Relaxed structures: YMnAlS4

In YMnAlS4, one Al atom in 4 was replaced by Ga, Ge or Sn. All runs used one cell of 28 atoms, in which the atoms and the lattice relaxed.

YMnAlS4 (Imma), spin-polarized, not the ground state, relaxed in r2SCAN:
{"group": "Imma", "cell": {"a": 7.485, "b": 7.562, "c": 10.574}, "sites": [["Al", "4e", 0, 0.25, 0.63], ["Mn", "4c", 0.25, 0.25, 0.25], ["S", "8h", 0, 0.0072, 0.256], ["S", "8i", 0.2425, 0.25, 0.4972], ["Y", "4a", 0, 0, 0]]}

YMnAlS4 (Imma), spin-polarized, not the ground state, relaxed in r2SCAN+rVV10:
{"group": "Imma", "cell": {"a": 7.462, "b": 7.538, "c": 10.537}, "sites": [["Al", "4e", 0, 0.25, 0.6301], ["Mn", "4c", 0.25, 0.25, 0.25], ["S", "8h", 0, 0.0078, 0.2562], ["S", "8i", 0.2423, 0.25, 0.4969], ["Y", "4a", 0, 0, 0]]}

YMnAlS4 (Imma), spin-polarized, not the ground state, relaxed in HSE06:
{"group": "Imma", "cell": {"a": 7.489, "b": 7.566, "c": 10.589}, "sites": [["Al", "4e", 0, 0.25, 0.6302], ["Mn", "4c", 0.25, 0.25, 0.25], ["S", "8h", 0, 0.0063, 0.2552], ["S", "8i", 0.2431, 0.25, 0.498], ["Y", "4a", 0, 0, 0]]}

YMnAlS4 (Imma), spin-polarized, not the ground state, relaxed in HSE12:
{"group": "Imma", "cell": {"a": 7.485, "b": 7.563, "c": 10.587}, "sites": [["Al", "4e", 0, 0.25, 0.6302], ["Mn", "4c", 0.25, 0.25, 0.25], ["S", "8h", 0, 0.0057, 0.2551], ["S", "8i", 0.2431, 0.25, 0.4983], ["Y", "4a", 0, 0, 0]]}

Ga substituting for Al in YMnAlS4 (Imma), 1 in 4, spin-polarized, not the ground state, relaxed in r2SCAN:
28
Lattice="-7.491 0 0 0 -7.564 0 0 0 10.5829" pbc="T T T"
S -5.561 -1.891 0.031
S -1.93 -1.891 0.031
Ga -3.746 -5.673 1.386
S -3.746 -3.703 2.594
Mn -5.626 -1.891 2.648
Mn -1.865 -1.891 2.648
S -3.746 -0.079 2.594
S 0 -3.731 2.705
S 0 -0.051 2.705
Al 0 -5.673 3.916
S -5.672 -5.673 5.317
S -1.819 -5.673 5.317
Y -3.746 -3.781 5.302
S -5.675 -1.891 5.261
S -1.816 -1.891 5.261
Y -3.746 -0.001 5.302
Al 0 -1.891 6.665
S 0 -7.509 7.87
Mn -5.619 -5.673 7.935
Mn -1.872 -5.673 7.935
S 0 -3.837 7.87
S -3.746 -7.51 8.004
S -3.746 -3.836 8.004
Al -3.746 -1.891 9.212
S -5.573 -5.673 10.535
S -1.918 -5.673 10.535
Y 0 -3.779 10.579
Y 0 -0.003 10.579

Ga substituting for Al in YMnAlS4 (Imma), 1 in 4, spin-polarized, not the ground state, relaxed in PBEsol:
28
Lattice="-7.4124 0 0 0 -7.4734 0 0 0 10.443" pbc="T T T"
S -5.502 -1.868 0.054
S -1.911 -1.868 0.054
Ga -3.706 -5.605 1.371
S -3.706 -3.603 2.545
S -3.706 -0.134 2.545
Mn -5.56 -1.868 2.615
Mn -1.853 -1.868 2.615
S 0 -3.636 2.685
S 0 -0.101 2.685
Al 0 -5.605 3.859
Y -3.706 -3.734 5.23
S -5.618 -1.868 5.167
S -1.794 -1.868 5.167
Y -3.706 -0.003 5.23
S -5.613 -5.605 5.271
S -1.799 -5.605 5.271
Al 0 -1.868 6.583
S 0 -7.374 7.752
Mn -5.563 -5.605 7.837
Mn -1.85 -5.605 7.837
S 0 -3.836 7.752
S -3.706 -7.375 7.911
S -3.706 -3.835 7.911
Al -3.706 -1.868 9.084
S -5.516 -5.605 10.368
S -1.896 -5.605 10.368
Y 0 -3.734 10.439
Y 0 -0.003 10.439

Ga substituting for Al in YMnAlS4 (Imma), 1 in 4, spin-polarized, not the ground state, relaxed in r2SCAN+rVV10:
28
Lattice="-7.4667 0 0 0 -7.5399 0 0 0 10.5454" pbc="T T T"
S -5.542 -1.885 0.033
S -1.925 -1.885 0.033
Ga -3.733 -5.655 1.383
S -3.733 -3.687 2.582
Mn -5.608 -1.885 2.639
Mn -1.859 -1.885 2.639
S -3.733 -0.083 2.582
S 0 -3.714 2.698
S 0 -0.056 2.698
Al 0 -5.655 3.9
S -5.658 -1.885 5.241
S -1.808 -1.885 5.241
S -5.655 -5.655 5.299
S -1.811 -5.655 5.299
Y -3.733 -3.769 5.283
Y -3.733 -0.001 5.283
Al 0 -1.885 6.644
S 0 -7.48 7.839
S 0 -3.83 7.839
Mn -5.601 -5.655 7.907
Mn -1.866 -5.655 7.907
S -3.733 -7.482 7.979
S -3.733 -3.828 7.979
Al -3.733 -1.885 9.178
S -5.553 -5.655 10.497
S -1.914 -5.655 10.497
Y 0 -3.768 10.542
Y 0 -0.002 10.542

Ga substituting for Al in YMnAlS4 (Imma), 1 in 4, spin-polarized, not the ground state, relaxed in HSE06:
28
Lattice="-7.4988 0 0 0 -7.5718 0 0 0 10.5977" pbc="T T T"
S -5.572 -1.893 0.022
S -1.927 -1.893 0.022
Ga -3.749 -5.679 1.391
S -3.749 -3.716 2.607
S -3.749 -0.07 2.607
S 0 -3.743 2.701
Mn -5.634 -1.893 2.652
Mn -1.865 -1.893 2.652
S 0 -0.043 2.701
Al 0 -5.679 3.919
S -5.673 -5.679 5.315
S -1.826 -5.679 5.315
Y -3.749 -3.785 5.31
S -5.676 -1.893 5.278
S -1.823 -1.893 5.278
Y -3.749 -0.001 5.31
Al 0 -1.893 6.678
S 0 -7.525 7.888
Mn -5.626 -5.679 7.944
Mn -1.873 -5.679 7.944
S 0 -3.833 7.888
S -3.749 -7.525 8.008
S -3.749 -3.832 8.008
Al -3.749 -1.893 9.221
S -5.586 -5.679 10.558
S -1.913 -5.679 10.558
Y 0 -3.783 10.593
Y 0 -0.003 10.593

Ga substituting for Al in YMnAlS4 (Imma), 1 in 4, spin-polarized, not the ground state, relaxed in HSE12:
28
Lattice="-7.4941 0 0 0 -7.5686 0 0 0 10.5956" pbc="T T T"
S -5.568 -1.892 0.019
S -1.926 -1.892 0.019
Ga -3.747 -5.676 1.39
S -3.747 -3.72 2.607
S -3.747 -0.064 2.607
S 0 -3.746 2.699
Mn -5.63 -1.892 2.651
Mn -1.864 -1.892 2.651
S 0 -0.038 2.699
Al 0 -5.676 3.918
S -5.669 -5.676 5.311
S -1.825 -5.676 5.311
Y -3.747 -3.783 5.308
S -5.672 -1.892 5.28
S -1.822 -1.892 5.28
Y -3.747 -0.001 5.308
Al 0 -1.892 6.677
S 0 -7.526 7.888
Mn -5.622 -5.676 7.943
Mn -1.872 -5.676 7.943
S 0 -3.827 7.888
S -3.747 -7.527 8.005
S -3.747 -3.826 8.005
Al -3.747 -1.892 9.219
S -5.581 -5.676 10.561
S -1.913 -5.676 10.561
Y 0 -3.781 10.591
Y 0 -0.003 10.591

Ge substituting for Al in YMnAlS4 (Imma), 1 in 4, spin-polarized, not the ground state, relaxed in r2SCAN:
28
Lattice="-7.4848 0 0 0 -7.5994 0 0 0 10.6057" pbc="T T T"
S -5.56 -1.9 0.023
S -1.925 -1.9 0.023
Ge -3.742 -5.7 1.416
S -3.742 -3.614 2.619
S -3.742 -0.186 2.619
S 0 -3.757 2.703
Mn -5.627 -1.9 2.7
Mn -1.858 -1.9 2.7
S 0 -0.043 2.703
Al 0 -5.7 3.919
S -5.657 -5.7 5.308
S -1.828 -5.7 5.308
Y -3.742 -3.787 5.324
S -5.68 -1.9 5.292
S -1.805 -1.9 5.292
Y -3.742 -0.013 5.324
Al 0 -1.9 6.695
S 0 -7.54 7.883
Mn -5.631 -5.7 7.934
Mn -1.854 -5.7 7.934
S 0 -3.859 7.883
S -3.742 -7.547 8.019
S -3.742 -3.853 8.019
Al -3.742 -1.9 9.228
S -5.575 -5.7 10.517
S -1.909 -5.7 10.517
Y 0 -3.791 10.592
Y 0 -0.008 10.592

Ge substituting for Al in YMnAlS4 (Imma), 1 in 4, spin-polarized, not the ground state, relaxed in PBEsol:
28
Lattice="-7.373 0 0 0 -7.5386 0 0 0 10.4986" pbc="T T T"
S -5.479 -1.885 0.045
S -1.894 -1.885 0.045
Ge -3.687 -5.654 1.427
S -3.687 -3.496 2.598
S -3.687 -0.274 2.598
S 0 -3.671 2.684
Mn -5.52 -1.885 2.693
Mn -1.853 -1.885 2.693
S 0 -0.098 2.684
Al 0 -5.654 3.86
S -5.599 -1.885 5.224
S -1.774 -1.885 5.224
S -5.575 -5.654 5.272
S -1.798 -5.654 5.272
Y -3.687 -3.756 5.274
Y -3.687 -0.014 5.274
Al 0 -1.885 6.649
S 0 -7.435 7.787
S 0 -3.873 7.787
S -3.687 -7.451 7.943
Mn -5.544 -5.654 7.859
Mn -1.829 -5.654 7.859
S -3.687 -3.857 7.943
Al -3.687 -1.885 9.125
S -5.482 -5.654 10.358
S -1.891 -5.654 10.358
Y 0 -3.768 10.471
Y 0 -0.001 10.471

Ge substituting for Al in YMnAlS4 (Imma), 1 in 4, spin-polarized, not the ground state, relaxed in r2SCAN+rVV10:
28
Lattice="-7.4615 0 0 0 -7.5735 0 0 0 10.5601" pbc="T T T"
S -5.541 -1.893 0.028
S -1.921 -1.893 0.028
Ge -3.731 -5.68 1.412
S -3.731 -3.605 2.601
S -3.731 -0.182 2.601
S 0 -3.739 2.695
Mn -5.611 -1.893 2.685
Mn -1.85 -1.893 2.685
S 0 -0.048 2.695
Al 0 -5.68 3.902
S -5.641 -5.68 5.289
S -1.821 -5.68 5.289
Y -3.731 -3.773 5.299
S -5.663 -1.893 5.265
S -1.798 -1.893 5.265
Y -3.731 -0.013 5.299
Al 0 -1.893 6.667
S 0 -7.51 7.845
S 0 -3.85 7.845
Mn -5.613 -5.68 7.899
Mn -1.848 -5.68 7.899
S -3.731 -7.516 7.988
S -3.731 -3.845 7.988
Al -3.731 -1.893 9.188
S -5.555 -5.68 10.475
S -1.907 -5.68 10.475
Y 0 -3.78 10.546
Y 0 -0.007 10.546

Sn substituting for Al in YMnAlS4 (Imma), 1 in 4, spin-polarized, not the ground state, relaxed in r2SCAN:
28
Lattice="-7.5173 0 0 0 -7.6563 0 0 0 10.6894" pbc="T T T"
S -5.577 -1.914 0.022
S -1.941 -1.914 0.022
Sn -3.759 -5.742 1.47
S 0 -3.81 2.699
S -3.759 -3.526 2.726
S -3.759 -0.302 2.726
S 0 -0.019 2.699
Mn -5.696 -1.914 2.772
Mn -1.822 -1.914 2.772
Al 0 -5.742 3.949
S -5.669 -5.742 5.326
S -1.848 -5.742 5.326
Y -3.759 -3.805 5.412
S -5.709 -1.914 5.359
S -1.808 -1.914 5.359
Y -3.759 -0.024 5.412
Al 0 -1.914 6.754
S 0 -7.603 7.924
S 0 -3.882 7.924
Mn -5.674 -5.742 7.959
Mn -1.843 -5.742 7.959
S -3.759 -7.606 8.094
S -3.759 -3.878 8.094
Al -3.759 -1.914 9.302
S -5.673 -5.742 10.5
S -1.844 -5.742 10.5
Y 0 -3.801 10.64
Y 0 -0.028 10.64

Sn substituting for Al in YMnAlS4 (Imma), 1 in 4, spin-polarized, not the ground state, relaxed in PBEsol:
28
Lattice="-7.4022 0 0 0 -7.5908 0 0 0 10.5791" pbc="T T T"
S -5.493 -1.898 0.049
S -1.909 -1.898 0.049
Sn -3.701 -5.693 1.489
S 0 -3.722 2.677
S -3.701 -3.428 2.701
S -3.701 -0.367 2.701
S 0 -0.073 2.677
Mn -5.591 -1.898 2.759
Mn -1.811 -1.898 2.759
Al 0 -5.693 3.887
S -5.585 -5.693 5.285
S -1.817 -5.693 5.285
S -5.623 -1.898 5.281
S -1.779 -1.898 5.281
Y -3.701 -3.776 5.368
Y -3.701 -0.02 5.368
Al 0 -1.898 6.701
S 0 -7.496 7.826
S 0 -3.891 7.826
Mn -5.58 -5.693 7.878
Mn -1.823 -5.693 7.878
S -3.701 -7.509 8.018
S -3.701 -3.878 8.018
Al -3.701 -1.898 9.202
S -5.569 -5.693 10.345
S -1.833 -5.693 10.345
Y 0 -3.776 10.517
Y 0 -0.019 10.517

Sn substituting for Al in YMnAlS4 (Imma), 1 in 4, spin-polarized, not the ground state, relaxed in r2SCAN+rVV10:
28
Lattice="-7.4919 0 0 0 -7.633 0 0 0 10.6412" pbc="T T T"
S -5.557 -1.908 0.028
S -1.935 -1.908 0.028
Sn -3.746 -5.725 1.471
S 0 -3.794 2.689
S -3.746 -3.515 2.708
S -3.746 -0.301 2.708
S 0 -0.023 2.689
Mn -5.679 -1.908 2.752
Mn -1.813 -1.908 2.752
Al 0 -5.725 3.931
S -5.65 -5.725 5.303
S -1.842 -5.725 5.303
S -5.691 -1.908 5.329
S -1.801 -1.908 5.329
Y -3.746 -3.793 5.388
Y -3.746 -0.024 5.388
Al 0 -1.908 6.724
S 0 -7.575 7.883
Mn -5.653 -5.725 7.922
Mn -1.839 -5.725 7.922
S 0 -3.875 7.883
S -3.746 -7.578 8.064
S -3.746 -3.871 8.064
Al -3.746 -1.908 9.262
S -5.649 -5.725 10.456
S -1.843 -5.725 10.456
Y 0 -3.791 10.592
Y 0 -0.026 10.592
